Crystal record: BaMoS3 (P63/mmc)

This crystal was built from BaZrS3 (P63/mmc; itself made from BaZrSe3 by substitution) by replacing Zr by Mo.

GPAW relaxed the cell in PBEsol, with GPAW's PBE PAW data sets, plane waves to 550 eV, Gaussian smearing of 0.1 eV. That geometry also served for LDA (VASP). A copy was also relaxed with the machine-learned potential PET-OMat-S.

Computing times, on virtual CPUs of a shared server
Method | k-points | One run
PBEsol (GPAW) | 5×5×5 | 2.2 min on 2 CPUs
LDA (VASP) | 5×5×5 | not given
PET-OMat-S | n/a | under 1 s on 1 CPU
One run is the wall time to compute the 10-atom cell from scratch, at fixed geometry with those k-points, plus any analysis of its bands, orbitals and charges, which differs between methods.

The density of states is a broadened average over interpolated bands, and can be 20% or more from the value at the Fermi level itself. The formation energy's elemental references include the S8 molecule. The spins were started parallel, and another order may lie lower.

Property | PBEsol | PET-OMat-S | LDA
Formation energy (eV/atom) | −1.255 | −1.187 | n/a
Spin moment per atom (μB) | 0.25 | n/a | 0.24
Volume per atom (Å³) | 21.99 | 23.34 | n/a
Bulk modulus (GPa) | n/a | 49 | n/a
Density of states at E_F (states/eV per atom) | 0.42 | n/a | 0.50

It has no band gap in PBEsol, and the states at the Fermi level are mainly Mo d and S p.

At 0 K, PET-OMat-S finds it unstable, with imaginary vibration at the zone centre (down to 57i cm⁻¹).

The crystal is hexagonal (P63/mmc). Its primitive cell in fractional coordinates:
a, b, c = 6.641, 6.641, 5.756 Å; α, β, γ = 90°, 90°, 120°
S 0.8304 0.6609 0.75
S 0.3391 0.1696 0.75
S 0.8304 0.1696 0.75
S 0.1696 0.3391 0.25
S 0.6609 0.8304 0.25
S 0.1696 0.8304 0.25
Mo 0 0 0
Mo 0 0 0.5
Ba 0.6667 0.3333 0.25
Ba 0.3333 0.6667 0.75